Relaxed structures: Sc2RuPd

In Sc2RuPd, every Sc atom was replaced by La or Hf. Each began in the structure of Sc2RuPd, and the atoms and the lattice relaxed within its symmetry.

Sc2RuPd (Fm-3m), relaxed in TM (VASP):
{"group": "Fm-3m", "cell": {"a": 6.459}, "sites": [["Pd", "4b", 0, 0, 0.5], ["Ru", "4a", 0, 0, 0], ["Sc", "8c", 0.25, 0.25, 0.25]]}

Sc2RuPd (Fm-3m), relaxed in r2SCAN+SOC (our DFT code):
{"group": "Fm-3m", "cell": {"a": 6.465}, "sites": [["Pd", "4b", 0, 0, 0.5], ["Ru", "4a", 0, 0, 0], ["Sc", "8c", 0.25, 0.25, 0.25]]}

Hf2RuPd (Fm-3m), relaxed in PBEsol (our DFT code):
{"group": "Fm-3m", "cell": {"a": 6.494}, "sites": [["Hf", "8c", 0.25, 0.25, 0.25], ["Pd", "4b", 0, 0, 0.5], ["Ru", "4a", 0, 0, 0]]}

Hf2RuPd (Fm-3m), relaxed in TM (VASP):
{"group": "Fm-3m", "cell": {"a": 6.504}, "sites": [["Hf", "8c", 0.25, 0.25, 0.25], ["Pd", "4b", 0, 0, 0.5], ["Ru", "4a", 0, 0, 0]]}

Hf2RuPd (Fm-3m), relaxed in r2SCAN+SOC (our DFT code):
{"group": "Fm-3m", "cell": {"a": 6.535}, "sites": [["Hf", "8c", 0.25, 0.25, 0.25], ["Pd", "4b", 0, 0, 0.5], ["Ru", "4a", 0, 0, 0]]}
